NaAlPo2 (I4/mcm)

The starting structure is a calculated one, made by putting other elements into a structure from the Materials Project or the Crystallography Open Database, with its cell estimated from like compounds, by learned potentials and a fit to DFT's volumes.

How was it computed?
PBEsol: plane-wave DFT (VASP), gave the structure
HSE06: hybrid DFT (VASP), at the PBEsol geometry
PET-MAD-S 1.6+D3(BJ): machine-learned potential, relaxed for itself

Computing times, on virtual CPUs of a shared Intel Xeon server
Method | k-points | One run
PBEsol (VASP) | 5×5×5 | 86 s on 1 CPU
mBEEF (VASP) | 5×5×5 | 4 min on 1 CPU
r2SCAN (VASP) | 5×5×5 | 3 min on 1 CPU
HSE06 (VASP) | 3×3×3 | 2.6 min on 12 CPUs
PET-MAD-S 1.6+D3(BJ) | n/a | under 1 s on 1 CPU
One run is the wall time to compute the 8-atom cell from scratch, at fixed geometry with those k-points, plus any analysis of its bands, orbitals and charges, which differs between methods. Semilocal runs correct the energies, forces and stresses of HSE06 (VASP) for a coarse k-mesh, and a single run's time leaves them out.

Spin-orbit coupling splits the 6p bands of Po by 2 eV or more, so the gaps, masses and densities of states of a method without it are rough. The HSE06 k-mesh is coarse, which can put its gap about 0.05 eV off.

Where are the atoms?
The crystal is tetragonal (I4/mcm). Its primitive cell in fractional coordinates:
a, b, c = 6.842, 6.842, 6.842 Å; α, β, γ = 104.96°, 104.96°, 118.94°
Na 0.25 0.25 0
Na 0.75 0.75 0
Al 0.75 0.25 0.5
Al 0.25 0.75 0.5
Po 0.6809 0.1809 0.8618
Po 0.3191 0.8191 0.1382
Po 0.1809 0.3191 0.5
Po 0.8191 0.6809 0.5

What does the calculation predict?
Property | Method and value
Band gap (eV) | PBEsol gives 0.76, HSE06 gives 1.35
Formation energy (eV/atom) | PBEsol gives −0.440, PET-MAD-S 1.6+D3(BJ) gives −0.584
Volume per atom (Å³) | PBEsol gives 30.17, PET-MAD-S 1.6+D3(BJ) gives 31.01
Bulk modulus (GPa) | PET-MAD-S 1.6+D3(BJ) gives 24
Harmonic-mean electron mass (m_e) | PBEsol gives 0.234, HSE06 gives 0.231
Harmonic-mean hole mass (m_e) | HSE06 gives 0.18

In PBEsol the gap is nearly direct; the valence edge is mainly Po p; the conduction edge is mainly Al s and Po p.

What is known of its stability?
At 0 K, PBEsol finds almost no stiffness against one strain.